Relaxed structures: TaW4Mo3

In TaW4Mo3, one Mo atom in 12 (site 1 of 2) was replaced by Cr or Re. All runs used one cell of 32 atoms, in which the atoms and the lattice relaxed.

TaW4Mo3 (Pmmm), relaxed in r2SCAN:
{"group": "Pmmm", "cell": {"a": 3.17, "b": 4.494, "c": 8.996}, "sites": [["Mo", "1c", 0, 0, 0.5], ["Mo", "2r", 0, 0.5, 0.2516], ["Ta", "1a", 0, 0, 0], ["W", "1f", 0.5, 0.5, 0], ["W", "1h", 0.5, 0.5, 0.5], ["W", "2s", 0.5, 0, 0.2549]]}

TaW4Mo3 (Pmmm), relaxed in PBEsol:
{"group": "Pmmm", "cell": {"a": 3.154, "b": 4.469, "c": 8.935}, "sites": [["Mo", "1c", 0, 0, 0.5], ["Mo", "2r", 0, 0.5, 0.2517], ["Ta", "1a", 0, 0, 0], ["W", "1f", 0.5, 0.5, 0], ["W", "1h", 0.5, 0.5, 0.5], ["W", "2s", 0.5, 0, 0.2546]]}

TaW4Mo3 (Pmmm), relaxed in r2SCAN+rVV10:
{"group": "Pmmm", "cell": {"a": 3.162, "b": 4.483, "c": 8.973}, "sites": [["Mo", "1c", 0, 0, 0.5], ["Mo", "2r", 0, 0.5, 0.2516], ["Ta", "1a", 0, 0, 0], ["W", "1f", 0.5, 0.5, 0], ["W", "1h", 0.5, 0.5, 0.5], ["W", "2s", 0.5, 0, 0.2548]]}

TaW4Mo3 (Pmmm), relaxed in HSE06:
{"group": "Pmmm", "cell": {"a": 3.162, "b": 4.479, "c": 8.978}, "sites": [["Mo", "1c", 0, 0, 0.5], ["Mo", "2r", 0, 0.5, 0.2518], ["Ta", "1a", 0, 0, 0], ["W", "1f", 0.5, 0.5, 0], ["W", "1h", 0.5, 0.5, 0.5], ["W", "2s", 0.5, 0, 0.2557]]}

Cr substituting for Mo (site 1 of 2) in TaW4Mo3 (Pmmm), 1 in 12, relaxed in r2SCAN:
{"group": "Fmmm", "cell": {"a": 8.967, "b": 12.647, "c": 17.947}, "sites": [["Cr", "4b", 0, 0, 0.5], ["Mo", "4a", 0, 0, 0], ["Mo", "8h", 0, 0.249, 0.5], ["Mo", "16j", 0.25, 0.25, 0.1239], ["Mo", "16n", 0.2489, 0, 0.3765], ["Ta", "8c", 0, 0.25, 0.25], ["Ta", "8i", 0, 0, 0.25], ["W", "16k", 0.25, 0.125, 0.25], ["W", "16m", 0, 0.1236, 0.3788], ["W", "16m", 0, 0.1253, 0.1223], ["W", "16o", 0.2477, 0.124, 0.5]]}

Cr substituting for Mo (site 1 of 2) in TaW4Mo3 (Pmmm), 1 in 12, relaxed in PBEsol:
{"group": "Fmmm", "cell": {"a": 8.918, "b": 12.585, "c": 17.828}, "sites": [["Cr", "4b", 0, 0, 0.5], ["Mo", "4a", 0, 0, 0], ["Mo", "8h", 0, 0.2491, 0.5], ["Mo", "16j", 0.25, 0.25, 0.1238], ["Mo", "16n", 0.249, 0, 0.3765], ["Ta", "8c", 0, 0.25, 0.25], ["Ta", "8i", 0, 0, 0.2501], ["W", "16k", 0.25, 0.125, 0.25], ["W", "16m", 0, 0.1236, 0.3787], ["W", "16m", 0, 0.1253, 0.1224], ["W", "16o", 0.2477, 0.124, 0.5]]}

Cr substituting for Mo (site 1 of 2) in TaW4Mo3 (Pmmm), 1 in 12, relaxed in r2SCAN+rVV10:
{"group": "Fmmm", "cell": {"a": 8.946, "b": 12.616, "c": 17.902}, "sites": [["Cr", "4b", 0, 0, 0.5], ["Mo", "4a", 0, 0, 0], ["Mo", "8h", 0, 0.2491, 0.5], ["Mo", "16j", 0.25, 0.25, 0.1239], ["Mo", "16n", 0.249, 0, 0.3764], ["Ta", "8c", 0, 0.25, 0.25], ["Ta", "8i", 0, 0, 0.25], ["W", "16k", 0.25, 0.125, 0.25], ["W", "16m", 0, 0.1236, 0.3788], ["W", "16m", 0, 0.1253, 0.1223], ["W", "16o", 0.2476, 0.124, 0.5]]}

Cr substituting for Mo (site 1 of 2) in TaW4Mo3 (Pmmm), 1 in 12, relaxed in HSE06:
{"group": "Fmmm", "cell": {"a": 8.936, "b": 12.615, "c": 17.914}, "sites": [["Cr", "4b", 0, 0, 0.5], ["Mo", "4a", 0, 0, 0], ["Mo", "8h", 0, 0.2492, 0.5], ["Mo", "16j", 0.25, 0.25, 0.1238], ["Mo", "16n", 0.2491, 0, 0.3765], ["Ta", "8c", 0, 0.25, 0.25], ["Ta", "8i", 0, 0, 0.2501], ["W", "16k", 0.25, 0.1251, 0.25], ["W", "16m", 0, 0.1235, 0.3793], ["W", "16m", 0, 0.1253, 0.1219], ["W", "16o", 0.2474, 0.1239, 0.5]]}

Re substituting for Mo (site 1 of 2) in TaW4Mo3 (Pmmm), 1 in 12, relaxed in r2SCAN:
{"group": "Fmmm", "cell": {"a": 8.98, "b": 12.684, "c": 17.974}, "sites": [["Mo", "4a", 0, 0, 0], ["Mo", "8h", 0, 0.2492, 0.5], ["Mo", "16j", 0.25, 0.25, 0.1241], ["Mo", "16n", 0.2495, 0, 0.3761], ["Re", "4b", 0, 0, 0.5], ["Ta", "8c", 0, 0.25, 0.25], ["Ta", "8i", 0, 0, 0.2498], ["W", "16k", 0.25, 0.125, 0.25], ["W", "16m", 0, 0.1247, 0.3775], ["W", "16m", 0, 0.1253, 0.1224], ["W", "16o", 0.2495, 0.125, 0.5]]}

Re substituting for Mo (site 1 of 2) in TaW4Mo3 (Pmmm), 1 in 12, relaxed in PBEsol:
{"group": "Fmmm", "cell": {"a": 8.934, "b": 12.615, "c": 17.866}, "sites": [["Mo", "4a", 0, 0, 0], ["Mo", "8h", 0, 0.2492, 0.5], ["Mo", "16j", 0.25, 0.25, 0.1241], ["Mo", "16n", 0.2495, 0, 0.3761], ["Re", "4b", 0, 0, 0.5], ["Ta", "8c", 0, 0.25, 0.25], ["Ta", "8i", 0, 0, 0.2498], ["W", "16k", 0.25, 0.125, 0.25], ["W", "16m", 0, 0.1248, 0.3773], ["W", "16m", 0, 0.1252, 0.1225], ["W", "16o", 0.2497, 0.125, 0.5]]}

Re substituting for Mo (site 1 of 2) in TaW4Mo3 (Pmmm), 1 in 12, relaxed in r2SCAN+rVV10:
{"group": "Fmmm", "cell": {"a": 8.959, "b": 12.653, "c": 17.929}, "sites": [["Mo", "4a", 0, 0, 0], ["Mo", "8h", 0, 0.2492, 0.5], ["Mo", "16j", 0.25, 0.25, 0.1241], ["Mo", "16n", 0.2495, 0, 0.3761], ["Re", "4b", 0, 0, 0.5], ["Ta", "8c", 0, 0.25, 0.25], ["Ta", "8i", 0, 0, 0.2498], ["W", "16k", 0.25, 0.125, 0.25], ["W", "16m", 0, 0.1247, 0.3775], ["W", "16m", 0, 0.1252, 0.1224], ["W", "16o", 0.2495, 0.125, 0.5]]}

Re substituting for Mo (site 1 of 2) in TaW4Mo3 (Pmmm), 1 in 12, relaxed in HSE06:
{"group": "Fmmm", "cell": {"a": 8.948, "b": 12.646, "c": 17.946}, "sites": [["Mo", "4a", 0, 0, 0], ["Mo", "8h", 0, 0.2492, 0.5], ["Mo", "16j", 0.25, 0.25, 0.124], ["Mo", "16n", 0.2495, 0, 0.3762], ["Re", "4b", 0, 0, 0.5], ["Ta", "8c", 0, 0.25, 0.25], ["Ta", "8i", 0, 0, 0.2498], ["W", "16k", 0.25, 0.125, 0.25], ["W", "16m", 0, 0.1247, 0.3778], ["W", "16m", 0, 0.1252, 0.122], ["W", "16o", 0.2496, 0.125, 0.5]]}
